Relaxed structures: HgTe

In HgTe, one Hg atom in 12 was replaced by Mg, As or Pt. All runs used one cell of 24 atoms, in which the atoms and the lattice relaxed.

Mg substituting for Hg in HgTe (P3221), 1 in 12, relaxed in r2SCAN:
24
Lattice="9.522 0 0 -4.761 7.8959 -0.1779 0 -0.2304 10.4321" pbc="T T T"
Hg 6.502 2.779 -0.012
Te -0.071 3.952 1.629
Te 2.292 -0.038 1.739
Te 7.109 -0.038 1.739
Te 4.69 3.867 1.67
Hg 1.741 5.04 3.312
Hg 6.3 5.146 3.426
Hg -0.69 1.075 3.49
Hg 3.995 1.191 3.451
Te -1.268 5.923 5.143
Te 3.539 5.863 5.149
Te 5.918 1.924 5.216
Te 1.142 1.929 5.252
Hg -0.802 3.825 6.867
Hg 3.959 3.764 6.864
Mg 1.908 -0.154 6.955
Hg 6.216 -0.154 6.955
Te 1.157 5.664 8.516
Te 5.903 5.66 8.479
Te 3.493 1.666 8.589
Te 8.3 1.726 8.582
Hg 4.071 6.513 10.241
Hg 1.539 2.442 10.305
Hg -0.766 6.398 10.281

Mg substituting for Hg in HgTe (P3221), 1 in 12, relaxed in PBEsol:
24
Lattice="9.0444 0 0 -4.5222 7.7807 -0.0769 0 -0.099 10.1895" pbc="T T T"
Hg 6.058 2.548 0.03
Te 2.051 -0.016 1.698
Te 6.603 -0.016 1.698
Te -0.212 3.893 1.653
Te 4.31 3.854 1.667
Hg 1.536 5.2 3.289
Hg -0.75 1.283 3.395
Hg 3.68 1.394 3.394
Hg 5.924 5.274 3.356
Te -1.077 5.966 5.044
Te 5.734 2.045 5.085
Te 1.201 2.062 5.107
Te 3.46 5.931 5.084
Hg 3.885 3.788 6.75
Mg 1.853 -0.066 6.793
Hg 6.042 -0.066 6.793
Hg -0.638 3.861 6.759
Te 7.982 1.718 8.425
Te 1.212 5.604 8.424
Te 5.724 5.586 8.402
Te 3.446 1.683 8.465
Hg -0.842 6.255 10.115
Hg 3.772 6.366 10.114
Hg 1.402 2.375 10.153

As substituting for Hg in HgTe (P3221), 1 in 12, relaxed in r2SCAN:
24
Lattice="9.3731 0 0 -4.6865 7.7188 -0.2583 0 -0.3317 10.5713" pbc="T T T"
Hg -0.691 6.374 -0.181
Hg 1.479 2.458 0.018
Hg 6.431 2.666 -0.033
Te 4.496 3.683 1.59
Te -0.191 3.925 1.675
Te 2.264 -0.055 1.762
Te 6.985 -0.055 1.762
Hg 6.165 5.151 3.247
Hg 1.745 4.942 3.299
Hg 3.995 1.235 3.446
Hg -0.694 1.049 3.562
Te 1.243 2.023 5.163
Te 3.535 5.794 5.153
Te 5.894 1.869 5.293
Te -1.481 5.869 5.33
Hg -0.577 3.614 6.912
Hg 4.11 3.663 6.924
As 1.562 -0.221 7.048
Hg 6.159 -0.221 7.048
Te 3.205 1.408 8.507
Te 1.208 5.407 8.544
Te 8.221 1.482 8.683
Te 5.93 5.254 8.674
Hg 3.992 6.227 10.275

As substituting for Hg in HgTe (P3221), 1 in 12, relaxed in PBEsol:
24
Lattice="8.8601 0 0 -4.43 7.5185 -0.1279 0 -0.1513 10.368" pbc="T T T"
Hg -0.716 6.211 -0.088
Hg 1.445 2.511 0.035
Hg 5.967 2.489 -0.023
Te 4.049 3.654 1.563
Te 1.952 -0.025 1.728
Te 6.439 -0.025 1.728
Te -0.381 3.814 1.766
Hg 5.875 4.957 3.293
Hg 3.714 1.257 3.416
Hg 1.537 4.979 3.351
Hg -0.713 1.206 3.485
Te 5.693 2.064 5.146
Te 1.28 2.151 5.095
Te 3.466 5.828 5.116
Te -1.174 5.94 5.279
Hg -0.609 3.646 6.842
As 1.518 -0.101 6.912
Hg 5.878 -0.101 6.912
Hg 3.821 3.671 6.854
Te 3.256 1.377 8.417
Te 7.896 1.488 8.58
Te 5.71 5.165 8.601
Te 1.263 5.252 8.55
Hg 3.717 6.111 10.211

Pt substituting for Hg in HgTe (P3221), 1 in 12, relaxed in r2SCAN:
24
Lattice="9.2354 0 0 -4.6177 7.877 -0.06 0 -0.0772 10.4196" pbc="T T T"
Hg -0.708 6.525 -0.049
Hg 1.385 2.664 0.057
Te 4.43 3.871 1.548
Te 2.281 -0.013 1.737
Te 6.928 -0.013 1.737
Te -0.188 3.98 1.865
Hg 6.003 5.187 3.356
Hg -0.546 1.051 3.528
Hg 3.91 1.326 3.463
Hg 1.644 5.162 3.459
Te 5.841 2.046 5.242
Te 3.511 5.992 5.213
Te 1.348 1.922 5.275
Te -1.52 6.103 5.296
Pt 1.908 -0.051 6.946
Hg 5.978 -0.051 6.946
Hg 3.774 3.834 6.916
Hg -0.844 3.94 6.917
Te 3.098 1.671 8.537
Te 8.128 1.783 8.62
Te 1.223 5.728 8.591
Te -3.27 5.852 8.557
Hg 4.072 6.724 10.305
Hg 6.261 2.612 10.374

Pt substituting for Hg in HgTe (P3221), 1 in 12, relaxed in PBEsol (doubtful: this method may have relaxed the cell to another structure than the given one):
24
Lattice="8.6778 0 0 -4.3389 7.4461 -0.104 0 -0.1319 10.3294" pbc="T T T"
Hg 1.45 2.456 -0.012
Hg 3.62 6.134 -0.03
Te -0.395 3.719 1.648
Te 1.881 -0.022 1.722
Te 6.149 -0.022 1.722
Te 3.944 3.684 1.691
Hg 3.624 1.245 3.436
Hg -0.719 1.268 3.369
Hg -2.889 4.946 3.351
Hg 1.549 4.956 3.44
Te 1.244 1.983 5.188
Te 5.602 2.084 5.158
Te -1.164 5.944 5.344
Te 3.678 6.021 5.287
Hg -0.691 3.613 6.843
Hg 3.648 3.657 6.825
Pt 1.284 -0.088 6.886
Hg 5.72 -0.088 6.886
Te 3.175 1.326 8.325
Te -0.661 1.25 8.382
Te 1.263 5.186 8.51
Te -3.095 5.287 8.48
Hg 5.888 2.314 10.228
Hg -0.715 6.025 10.232
